Relaxed structures: RbScTe2

In RbScTe2, every Rb atom was replaced by Na, K or Cs. Each began in the structure of RbScTe2, and the atoms and the lattice relaxed within its symmetry.

RbScTe2 (P63/mmc), relaxed in PBEsol (VASP):
{"group": "P6_3/mmc", "cell": {"a": 4.26, "c": 16.726}, "sites": [["Rb", "2c", "1/3", "2/3", 0.25], ["Sc", "2a", 0, 0, 0], ["Te", "4f", "1/3", "2/3", 0.5956]]}

RbScTe2 (P63/mmc), relaxed in LDA (SIESTA):
{"group": "P6_3/mmc", "cell": {"a": 4.209, "c": 16.512}, "sites": [["Rb", "2c", "1/3", "2/3", 0.25], ["Sc", "2a", 0, 0, 0], ["Te", "4f", "1/3", "2/3", 0.5968]]}

NaScTe2 (P63/mmc), relaxed in HSE06 (VASP):
{"group": "P6_3/mmc", "cell": {"a": 4.205, "c": 15.316}, "sites": [["Na", "2c", "1/3", "2/3", 0.25], ["Sc", "2a", 0, 0, 0], ["Te", "4f", "1/3", "2/3", 0.608]]}

NaScTe2 (P63/mmc), relaxed in LDA (SIESTA):
{"group": "P6_3/mmc", "cell": {"a": 4.116, "c": 14.988}, "sites": [["Na", "2c", "1/3", "2/3", 0.25], ["Sc", "2a", 0, 0, 0], ["Te", "4f", "1/3", "2/3", 0.6098]]}

KScTe2 (P63/mmc), relaxed in PBEsol (VASP):
{"group": "P6_3/mmc", "cell": {"a": 4.232, "c": 16.204}, "sites": [["K", "2c", "1/3", "2/3", 0.25], ["Sc", "2a", 0, 0, 0], ["Te", "4f", "1/3", "2/3", 0.5995]]}

KScTe2 (P63/mmc), relaxed in HSE06 (VASP):
{"group": "P6_3/mmc", "cell": {"a": 4.285, "c": 16.4}, "sites": [["K", "2c", "1/3", "2/3", 0.25], ["Sc", "2a", 0, 0, 0], ["Te", "4f", "1/3", "2/3", 0.5986]]}

KScTe2 (P63/mmc), relaxed in LDA (SIESTA):
{"group": "P6_3/mmc", "cell": {"a": 4.181, "c": 15.939}, "sites": [["K", "2c", "1/3", "2/3", 0.25], ["Sc", "2a", 0, 0, 0], ["Te", "4f", "1/3", "2/3", 0.6012]]}

CsScTe2 (P63/mmc), relaxed in PBEsol (VASP):
{"group": "P6_3/mmc", "cell": {"a": 4.283, "c": 17.366}, "sites": [["Cs", "2c", "1/3", "2/3", 0.25], ["Sc", "2a", 0, 0, 0], ["Te", "4f", "1/3", "2/3", 0.5915]]}

CsScTe2 (P63/mmc), relaxed in HSE06 (VASP):
{"group": "P6_3/mmc", "cell": {"a": 4.344, "c": 17.601}, "sites": [["Cs", "2c", "1/3", "2/3", 0.25], ["Sc", "2a", 0, 0, 0], ["Te", "4f", "1/3", "2/3", 0.5903]]}

CsScTe2 (P63/mmc), held on the lattice of RbScTe2, relaxed in PBEsol (VASP):
{"group": "P6_3/mmc", "cell": {"a": 4.26, "c": 16.726}, "sites": [["Cs", "2c", "1/3", "2/3", 0.25], ["Sc", "2a", 0, 0, 0], ["Te", "4f", "1/3", "2/3", 0.5932]]}

CsScTe2 (P63/mmc), held on the lattice of RbScTe2, relaxed in r2SCAN (VASP):
{"group": "P6_3/mmc", "cell": {"a": 4.331, "c": 16.928}, "sites": [["Cs", "2c", "1/3", "2/3", 0.25], ["Sc", "2a", 0, 0, 0], ["Te", "4f", "1/3", "2/3", 0.5922]]}

CsScTe2 (P63/mmc), held on the lattice of RbScTe2, relaxed in HSE06 (VASP):
{"group": "P6_3/mmc", "cell": {"a": 4.316, "c": 16.938}, "sites": [["Cs", "2c", "1/3", "2/3", 0.25], ["Sc", "2a", 0, 0, 0], ["Te", "4f", "1/3", "2/3", 0.5922]]}

CsScTe2 (P63/mmc), held on the lattice of RbScTe2, relaxed in LDA (SIESTA):
{"group": "P6_3/mmc", "cell": {"a": 4.209, "c": 16.512}, "sites": [["Cs", "2c", "1/3", "2/3", 0.25], ["Sc", "2a", 0, 0, 0], ["Te", "4f", "1/3", "2/3", 0.5942]]}
